Relaxed structures: AgInO2

In AgInO2, a fraction x of the In atoms was replaced by Bi. Every composition used one cell of 12 atoms with 3 of these sites, and the atoms and the lattice relaxed.

AgInO2 (R-3m), relaxed in PBE (our DFT code):
{"group": "R-3m", "cell": {"a": 3.338, "c": 19.082}, "sites": [["Ag", "3a", 0, 0, 0], ["In", "3b", 0, 0, 0.5], ["O", "6c", 0, 0, 0.11]]}

AgInO2 (started in R-3m), relaxed in PBE+D3 (SIESTA):
{"group": "C2/m", "cell": {"a": 5.763, "b": 3.327, "c": 6.69, "beta": 106.7}, "sites": [["Ag", "2a", 0, 0, 0], ["In", "2d", 0, 0.5, 0.5], ["O", "4i", 0.1097, 0, 0.3291]]}

Ag3In2BiO6 (C2/m), relaxed in PBE (our DFT code):
{"group": "C2/m", "cell": {"a": 5.974, "b": 10.35, "c": 6.687, "beta": 107.35}, "sites": [["Ag", "2a", 0, 0, 0], ["Ag", "4g", 0, 0.3166, 0], ["Bi", "2d", 0, 0.5, 0.5], ["In", "4h", 0, 0.1666, 0.5], ["O", "4i", 0.0901, 0, 0.3282], ["O", "8j", 0.1184, 0.3233, 0.328]]}

Ag3In2BiO6 (C2/m), relaxed in r2SCAN+rVV10 (our DFT code):
{"group": "C2/m", "cell": {"a": 5.849, "b": 10.139, "c": 6.626, "beta": 107.17}, "sites": [["Ag", "2a", 0, 0, 0], ["Ag", "4g", 0, 0.3165, 0], ["Bi", "2d", 0, 0.5, 0.5], ["In", "4h", 0, 0.1666, 0.5], ["O", "4i", 0.0871, 0, 0.327], ["O", "8j", 0.1192, 0.3224, 0.3271]]}

Ag3In2BiO6 (C2/m), relaxed in PBE+D3 (SIESTA):
{"group": "C2/m", "cell": {"a": 5.955, "b": 10.304, "c": 6.731, "beta": 107.12}, "sites": [["Ag", "2a", 0, 0, 0], ["Ag", "4g", 0, 0.3179, 0], ["Bi", "2d", 0, 0.5, 0.5], ["In", "4h", 0, 0.1666, 0.5], ["O", "4i", 0.0893, 0, 0.3269], ["O", "8j", 0.1188, 0.3232, 0.3268]]}

Ag3InBi2O6 (C2/m), unstable to distortion according to a learned potential, relaxed in PBE (our DFT code) (doubtful):
{"group": "C2/m", "cell": {"a": 6.182, "b": 10.74, "c": 6.708, "beta": 107.97}, "sites": [["Ag", "2a", 0, 0, 0], ["Ag", "4g", 0, 0.3515, 0], ["Bi", "4h", 0, 0.1665, 0.5], ["In", "2d", 0, 0.5, 0.5], ["O", "4i", 0.1276, 0, 0.3263], ["O", "8j", 0.0978, 0.3454, 0.3264]]}

AgBiO2 (started in R-3m), relaxed in PBE+D3 (SIESTA):
{"group": "C2/m", "cell": {"a": 6.348, "b": 3.664, "c": 6.812, "beta": 108.09}, "sites": [["Ag", "2a", 0, 0, 0], ["Bi", "2d", 0, 0.5, 0.5], ["O", "4i", 0.1072, 0, 0.3213]]}
